Computed properties of LiTa2O5 (Pmmn)

LiTa2O5 was modelled from NaV2O5 (Pmn21) by replacing Na by Li, then replacing V by Ta.

The DFT code relaxed the cell in PBE+D3(BJ), with the DFT code's soft PAW datasets, plane waves to 420 eV, Gaussian smearing of 0.1 eV.

Computing times, on virtual CPUs of a shared Intel Xeon (Granite Rapids) server
Method | k-points | One run
PBE+D3(BJ) | 10×8×3 | 2.4 min on 1 CPU
r2SCAN+rVV10 | 10×8×3 | 83 s on 1 CPU
HSEsol | 6×4×2 | 5.4 min on 2 CPUs
One run is the wall time to compute the 16-atom cell from scratch, at fixed geometry with those k-points, plus any analysis of its bands, orbitals and charges, which differs between methods.

The cell's proportions changed by 35% as it relaxed. The density of states is a broadened average over interpolated bands, and can be 20% or more from the value at the Fermi level itself.

Method | Formation energy (eV/atom) | Volume per atom (Å³) | Density of states within 0.4 eV of E_F (states/eV per atom)
PBE+D3(BJ) | −2.587 | 12.20 | 0.13

It has no band gap in PBE+D3(BJ), and the states at the Fermi level are mainly Ta d and O p.

The crystal is orthorhombic (Pmmn). Its primitive cell in POSCAR format:
LiTa2O5
1.0
4.0867 0 0
0 3.8981 0
0 0 12.2574
O Li Ta
10 2 4
Direct
0 0.5106 0
0.5 0.4894 0.5
0.5 0.4977 0.8399
0.5 0.4977 0.1601
0 0.5023 0.6601
0 0.5023 0.3399
0 0.9872 0.837
0 0.9872 0.163
0.5 0.0128 0.663
0.5 0.0128 0.337
0.5 0.6564 0
0 0.3436 0.5
0 0.4702 0.161
0.5 0.5298 0.3389
0 0.4702 0.8389
0.5 0.5298 0.661